Relaxed structures: PbMgSeTe

The amount of Au in PbMgSeTe was varied, by putting it in place of one Mg atom in cells of 28 and 16 atoms. In each cell the atoms and the lattice relaxed.

PbMgSeTe (R3m), relaxed in r2SCAN (VASP):
{"group": "R3m", "cell": {"a": 4.244, "c": 21.316}, "sites": [["Mg", "3a", 0, 0, 0.5085], ["Pb", "3a", 0, 0, 0.9967], ["Se", "3a", 0, 0, 0.2367], ["Te", "3a", 0, 0, 0.7581]]}

Au substituting for Mg in PbMgSeTe (R3m), 14.3% Au, relaxed in r2SCAN (VASP):
{"group": "R3", "cell": {"a": 11.236, "c": 21.168}, "sites": [["Au", "3a", 0, 0, 0.3535], ["Mg", "9b", 0.0481, 0.8102, 0.0323], ["Mg", "9b", 0.1424, 0.4284, 0.3662], ["Pb", "3a", 0, 0, 0.8542], ["Pb", "9b", 0.0459, 0.809, 0.5202], ["Pb", "9b", 0.1385, 0.4283, 0.8523], ["Se", "3a", 0, 0, 0.0934], ["Se", "9b", 0.0487, 0.8092, 0.7616], ["Se", "9b", 0.1377, 0.422, 0.096], ["Te", "3a", 0, 0, 0.6159], ["Te", "9b", 0.0496, 0.8093, 0.2844], ["Te", "9b", 0.143, 0.428, 0.6146]]}

Au substituting for Mg in PbMgSeTe (R3m), 14.3% Au, relaxed in PBEsol (VASP):
{"group": "R3", "cell": {"a": 11.131, "c": 20.89}, "sites": [["Au", "3a", 0, 0, 0.0699], ["Mg", "9b", 0.048, 0.2388, 0.7298], ["Mg", "9b", 0.1436, 0.7156, 0.0634], ["Pb", "3a", 0, 0, 0.5755], ["Pb", "9b", 0.0434, 0.2389, 0.2436], ["Pb", "9b", 0.14, 0.7109, 0.5749], ["Se", "3a", 0, 0, 0.3339], ["Se", "9b", 0.0469, 0.2378, 0.9999], ["Se", "9b", 0.1423, 0.7149, 0.3331], ["Te", "3a", 0, 0, 0.8124], ["Te", "9b", 0.0487, 0.2387, 0.4802], ["Te", "9b", 0.1453, 0.7136, 0.8112]]}

Au substituting for Mg in PbMgSeTe (R3m), 25% Au, relaxed in r2SCAN (VASP):
{"group": "R3m", "cell": {"a": 8.5, "c": 21.015}, "sites": [["Au", "3a", 0, 0, 0.499], ["Mg", "9b", 0.0005, 0.5002, 0.5087], ["Pb", "3a", 0, 0, 0.994], ["Pb", "9b", 0.1677, 0.3354, 0.329], ["Se", "3a", 0, 0, 0.2383], ["Se", "9b", 0.1708, 0.3417, 0.5726], ["Te", "3a", 0, 0, 0.7578], ["Te", "9b", 0.1674, 0.3347, 0.0934]]}

Au substituting for Mg in PbMgSeTe (R3m), 25% Au, relaxed in PBEsol (VASP):
{"group": "R3m", "cell": {"a": 8.417, "c": 20.754}, "sites": [["Au", "3a", 0, 0, 0.4981], ["Mg", "9b", 0.167, 0.3339, 0.825], ["Pb", "3a", 0, 0, 0.0055], ["Pb", "9b", 0.0018, 0.5009, 0.0048], ["Se", "3a", 0, 0, 0.7612], ["Se", "9b", 0.0022, 0.5011, 0.7615], ["Te", "3a", 0, 0, 0.242], ["Te", "9b", 0.0035, 0.5017, 0.2398]]}
